Relaxed structures: LaFeSn3

Films of LaFeSn3 with (100) faces were cut to different thicknesses. Each has the bulk's composition, and bare surfaces. Indices refer to the conventional cell of the ordered crystal (I4mm). The in-plane lattice was held at the bulk's, and all atoms relaxed.

The (100) surface of LaFeSn3 (I4mm), 4.7 Å film, spin-polarized, relaxed in PBEsol:
10
Lattice="10.7368 0 0 0 4.6548 0 0 0 15.3265" pbc="T T F"
Sn 10.028 2.327 6.134
Sn 8.16 0 6.169
Sn 2.993 0 6.534
Fe 1.782 2.327 6.809
La 5.52 2.327 6.913
La 0.151 0 8.414
Fe 7.151 0 8.518
Sn 8.361 2.327 8.793
Sn 4.659 0 9.192
Sn 2.791 2.327 9.158

The (100) surface of LaFeSn3 (I4mm), 7.0 Å film, spin-polarized, relaxed in PBEsol:
15
Lattice="10.7368 0 0 0 4.6548 0 0 0 17.653" pbc="T T F"
Sn 10.05 2.327 6.288
Sn 2.873 0 6.353
Sn 8.127 0 6.384
Fe 1.817 2.327 6.539
La 5.508 2.327 6.73
La 0.1 0 8.826
Sn 4.832 0 8.826
Fe 7.297 0 8.826
Sn 2.8 2.327 8.826
Sn 8.301 2.327 8.826
La 5.508 2.327 10.923
Fe 1.817 2.327 11.114
Sn 2.873 0 11.3
Sn 8.127 0 11.269
Sn 10.05 2.327 11.365

The (100) surface of LaFeSn3 (I4mm), 9.3 Å film, spin-polarized, relaxed in PBEsol:
20
Lattice="10.7368 0 0 0 4.6548 0 0 0 19.9794" pbc="T T F"
Sn 10.089 2.327 6.229
Sn 8.135 0 6.265
Sn 2.858 0 6.472
Fe 1.816 2.327 6.682
La 5.469 2.327 6.795
La 0.052 0 8.723
Fe 7.29 0 8.684
Sn 8.231 2.327 8.708
Sn 4.868 0 8.927
Sn 2.79 2.327 8.966
Sn 8.159 0 11.014
Sn 10.237 2.327 11.053
Sn 2.862 0 11.271
Fe 1.921 2.327 11.296
La 5.42 2.327 11.256
La 0.101 0 13.185
Fe 7.184 0 13.298
Sn 8.226 2.327 13.507
Sn 2.766 2.327 13.714
Sn 4.721 0 13.75
